Relaxed structures: Mg3V2O8

In Mg3V2O8, one O atom in 16 (site 1 of 3) was replaced by H, As or Br. All runs used one cell of 26 atoms, in which the atoms and the lattice relaxed.

H substituting for O (site 1 of 3) in Mg3V2O8 (Cmce), 1 in 16, spin-polarized, relaxed in r2SCAN:
26
Lattice="-6.0706 0 0 -3.0353 5.7463 -0.0094 0 0.0136 -8.2548" pbc="T T T"
O -4.433 1.349 -8.252
O -1.637 1.349 -8.252
O -7.459 4.43 -8.248
O -4.682 4.43 -8.248
V -6.071 4.383 -7.273
O -6.071 2.893 -6.419
H -6.071 0.015 -6.217
O -3.035 0.046 -6.174
Mg -4.481 1.712 -6.203
Mg -1.589 1.712 -6.203
O -3.035 2.97 -6.079
V -3.035 4.375 -4.969
O -4.706 1.313 -4.173
O -1.365 1.313 -4.173
Mg -6.071 5.703 -4.151
O -7.624 4.356 -4.104
O -4.517 4.356 -4.104
V -6.071 1.368 -3.164
O -6.071 2.809 -2.245
Mg -7.576 4.165 -2.073
Mg -4.565 4.165 -2.073
O -6.071 5.741 -2.088
O -3.035 5.707 -2.066
O -3.035 2.844 -1.855
V -3.035 1.381 -0.972
Mg -6.071 0.014 -0.04

H substituting for O (site 1 of 3) in Mg3V2O8 (Cmce), 1 in 16, spin-polarized, relaxed in PBEsol:
26
Lattice="-6.0716 0 0 -3.0358 5.7337 -0.0125 0 0.0179 -8.271" pbc="T T T"
O -4.434 1.352 -8.264
O -1.638 1.352 -8.264
O -7.464 4.425 -8.259
O -4.679 4.425 -8.259
V -6.072 4.386 -7.288
O -6.072 2.895 -6.429
H -6.072 0.021 -6.222
O -3.036 0.06 -6.181
Mg -4.485 1.711 -6.215
Mg -1.587 1.711 -6.215
O -3.036 2.992 -6.092
V -3.036 4.383 -4.997
O -4.707 1.303 -4.192
O -1.364 1.303 -4.192
Mg -6.072 5.702 -4.158
O -7.643 4.343 -4.121
O -4.5 4.343 -4.121
V -6.072 1.358 -3.174
O -6.072 2.806 -2.256
Mg -7.579 4.153 -2.074
Mg -4.564 4.153 -2.074
O -6.072 5.718 -2.098
O -3.036 5.685 -2.071
O -3.036 2.831 -1.859
V -3.036 1.37 -0.972
Mg -6.072 0.02 -0.045

H substituting for O (site 1 of 3) in Mg3V2O8 (Cmce), 1 in 16, spin-polarized, relaxed in HSE06:
26
Lattice="-6.0785 0 0 -3.0392 5.7535 -0.0095 0 0.0137 -8.2544" pbc="T T T"
O -4.424 1.348 -8.255
O -1.654 1.348 -8.255
O -7.455 4.443 -8.244
O -4.702 4.443 -8.244
V -6.078 4.39 -7.277
O -6.078 2.9 -6.441
O -3.039 0.028 -6.177
Mg -4.488 1.719 -6.204
Mg -1.591 1.719 -6.204
H -3.039 5.756 -6.223
O -3.039 2.961 -6.053
V -3.039 4.368 -4.96
O -4.729 1.309 -4.171
O -1.35 1.309 -4.171
Mg -6.078 5.699 -4.153
O -7.644 4.369 -4.1
O -4.513 4.369 -4.1
V -6.078 1.37 -3.168
O -6.078 2.809 -2.267
O -3.039 0.011 -2.076
Mg -7.585 4.169 -2.073
Mg -4.572 4.169 -2.073
O -3.039 5.728 -2.069
O -3.039 2.847 -1.833
V -3.039 1.384 -0.97
Mg -6.078 0.025 -0.051

As substituting for O (site 1 of 3) in Mg3V2O8 (Cmce), 1 in 16, spin-polarized, relaxed in r2SCAN:
26
Lattice="-6.4377 0 0 -3.2188 5.8517 -0.148 0 0.2167 -8.3412" pbc="T T T"
V -6.438 4.549 -7.437
O -6.438 2.882 -6.788
As -3.219 5.572 -6.771
Mg -4.753 1.687 -6.3
Mg -1.685 1.687 -6.3
O -6.438 5.964 -6.332
O -3.219 2.798 -5.855
V -3.219 4.229 -4.936
Mg -6.438 5.756 -4.322
O -5.054 1.405 -4.238
O -1.384 1.405 -4.238
O -8.153 4.496 -4.096
O -4.723 4.496 -4.096
V -6.438 1.473 -3.274
O -6.438 2.899 -2.217
O -3.219 0.072 -2.135
Mg -8.063 4.405 -2.096
Mg -4.812 4.405 -2.096
O -6.438 0.213 -2.032
O -3.219 3.022 -1.959
V -3.219 1.531 -1.111
Mg -6.438 1.692 -0.497
O -4.546 1.484 -0.069
O -1.892 1.484 -0.069
O -7.744 4.371 -0.122
O -5.131 4.371 -0.122

As substituting for O (site 1 of 3) in Mg3V2O8 (Cmce), 1 in 16, spin-polarized, relaxed in PBEsol:
26
Lattice="-6.4188 0 0 -3.2094 5.8502 -0.1523 0 0.2234 -8.3154" pbc="T T T"
O -7.735 4.608 -8.422
O -5.102 4.608 -8.422
V -6.419 4.548 -7.399
As -3.209 5.52 -6.891
O -6.419 2.88 -6.759
Mg -4.755 1.693 -6.261
Mg -1.664 1.693 -6.261
O -6.419 5.98 -6.32
O -3.209 2.784 -5.794
V -3.209 4.272 -4.963
Mg -6.419 5.794 -4.311
O -5.037 1.392 -4.214
O -1.382 1.392 -4.214
O -8.128 4.513 -4.119
O -4.71 4.513 -4.119
V -6.419 1.467 -3.249
O -6.419 2.903 -2.204
O -3.209 0.063 -2.12
Mg -8.041 4.404 -2.101
Mg -4.797 4.404 -2.101
O -6.419 0.201 -2.018
O -3.209 3.023 -1.959
V -3.209 1.532 -1.106
Mg -6.419 1.678 -0.48
O -4.528 1.49 -0.057
O -1.891 1.49 -0.057

As substituting for O (site 1 of 3) in Mg3V2O8 (Cmce), 1 in 16, spin-polarized, relaxed in HSE06:
26
Lattice="-6.4521 0 0 -3.2261 5.8543 -0.1532 0 0.2243 -8.3399" pbc="T T T"
V -6.452 4.557 -7.448
O -6.452 2.896 -6.808
As -3.226 5.58 -6.751
Mg -4.762 1.694 -6.3
Mg -1.69 1.694 -6.3
O -6.452 5.955 -6.333
O -3.226 2.81 -5.848
V -3.226 4.229 -4.93
Mg -6.452 5.739 -4.329
O -5.084 1.414 -4.236
O -1.368 1.414 -4.236
O -8.188 4.498 -4.094
O -4.716 4.498 -4.094
V -6.452 1.479 -3.277
O -6.452 2.901 -2.23
O -3.226 0.091 -2.141
Mg -8.08 4.404 -2.097
Mg -4.824 4.404 -2.097
O -6.452 0.231 -2.041
O -3.226 3.017 -1.94
V -3.226 1.532 -1.11
Mg -6.452 1.706 -0.504
O -4.551 1.483 -0.083
O -1.901 1.483 -0.083
O -7.744 4.376 -0.126
O -5.16 4.376 -0.126

Br substituting for O (site 1 of 3) in Mg3V2O8 (Cmce), 1 in 16, spin-polarized, relaxed in r2SCAN:
26
Lattice="-6.1583 0 0 -3.0792 5.8253 0.0126 0 -0.0185 -8.5614" pbc="T T T"
V -6.158 4.467 -7.604
O -6.158 2.947 -6.772
O -3.079 -0.006 -6.463
Mg -4.558 1.73 -6.507
Mg -1.601 1.73 -6.507
Br -3.079 5.599 -6.404
O -3.079 2.787 -6.034
V -3.079 3.896 -4.618
O -4.767 1.358 -4.274
O -1.391 1.358 -4.274
Mg -6.158 5.765 -4.312
O -7.672 4.36 -4.07
O -4.645 4.36 -4.07
V -6.158 1.4 -3.3
O -6.158 2.81 -2.305
O -3.079 0.065 -2.158
O -3.079 5.789 -2.202
Mg -7.636 4.233 -2.062
Mg -4.681 4.233 -2.062
O -3.079 2.934 -2.036
V -3.079 1.466 -1.098
Mg -6.158 0.256 -0.304
O -4.457 1.453 -0.09
O -1.701 1.453 -0.09
O -7.524 4.546 -0.058
O -4.792 4.546 -0.058

Br substituting for O (site 1 of 3) in Mg3V2O8 (Cmce), 1 in 16, spin-polarized, relaxed in PBEsol:
26
Lattice="-6.1649 0 0 -3.0825 5.814 0.0142 0 -0.0209 -8.5517" pbc="T T T"
V -6.165 4.462 -7.592
O -6.165 2.938 -6.766
O -3.082 -0.001 -6.45
Mg -4.565 1.724 -6.489
Mg -1.6 1.724 -6.489
Br -3.082 5.572 -6.391
O -3.082 2.793 -6.022
V -3.082 3.9 -4.615
O -4.773 1.35 -4.281
O -1.392 1.35 -4.281
Mg -6.165 5.761 -4.304
O -7.679 4.349 -4.069
O -4.65 4.349 -4.069
V -6.165 1.385 -3.305
O -6.165 2.798 -2.311
O -3.082 0.06 -2.155
O -3.082 5.766 -2.204
Mg -7.646 4.219 -2.056
Mg -4.684 4.219 -2.056
O -3.082 2.922 -2.034
V -3.082 1.458 -1.092
Mg -6.165 0.269 -0.307
O -4.462 1.452 -0.084
O -1.703 1.452 -0.084
O -7.535 4.544 -0.05
O -4.795 4.544 -0.05
